Computed properties of RuNi5Sn2 (I4/mmm)

This crystal was modelled from PtNi5Sn2 (I4/mmm) by replacing Pt by Ru.

How was it computed?
Our DFT code relaxed the cell in r2SCAN, with our DFT code's soft PAW datasets, plane waves to 500 eV, Gaussian smearing of 0.1 eV. That geometry also served for PBEsol+SOC (VASP). A copy was also relaxed with PBEsol (our DFT code).

Computing times, on virtual CPUs of a shared AMD EPYC server
Method | k-points | One run
r2SCAN (our DFT code) | 9×9×9 | 2 min on 1 CPU
PBEsol (our DFT code) | 9×9×9 | 81 s on 1 CPU
PBEsol+SOC (VASP) | 9×9×9 | not given
MS0 (VASP) | 9×9×9 | not given
PBEsol+DMFT (w2dynamics) | 10×10×10 | not given
One run is the wall time to compute the 8-atom cell from scratch, at fixed geometry with those k-points, plus any analysis of its bands, orbitals and charges, which differs between methods. DMFT's k-points and times are for primitive cells, which can have fewer atoms, and one run covers its bands and all the iterations of its loop.

r2SCAN tends to overstate a metal's moments. The spins were started parallel, and another order may lie lower.

Where are the atoms?
data_RuNi5Sn2
_symmetry_space_group_name_H-M 'I4/mmm'
_symmetry_Int_Tables_number 139
_cell_length_a 5.296
_cell_length_b 5.296
_cell_length_c 7.522
_cell_angle_alpha 90
_cell_angle_beta 90
_cell_angle_gamma 90
loop_
_atom_site_label
_atom_site_fract_x
_atom_site_fract_y
_atom_site_fract_z
Ni1 0 0 0
Ni2 0.25 0.25 0.25
Sn1 0 0.5 0
Ru1 0 0 0.5

What is known of its stability?
At 0 K, PBEsol finds no imaginary vibration at the zone centre.

What does the calculation predict?
Method | Formation energy (eV/atom) | Spin moment per atom (μB) | Volume per atom (Å³) | Bulk modulus (GPa)
r2SCAN | −0.035 | 0.30 | 13.18 | n/a
PBEsol | −0.097 | 0.17 | 12.99 | 195
PBEsol+SOC | n/a | 0.17 | n/a | n/a

It has no band gap in r2SCAN, and the states at the Fermi level are mainly Ni d and Ru d. LDA in the program VASP disagrees on the spin moment per atom, giving 0.00 μB. The hybrid HSE06 in our DFT code has no result, as its electronic state failed the program's own checks. Dynamical mean-field theory (PBEsol+DMFT in w2dynamics; U = 8.5 eV and J = 0.93 eV on Ni d; U = 4.7 eV and J = 0.62 eV on Ru d) describes the paramagnet at 600 K. Such results depend on U and J. The paramagnet is a Fermi liquid. It has a mass enhancement of 1.7 and no large unscreened d moment.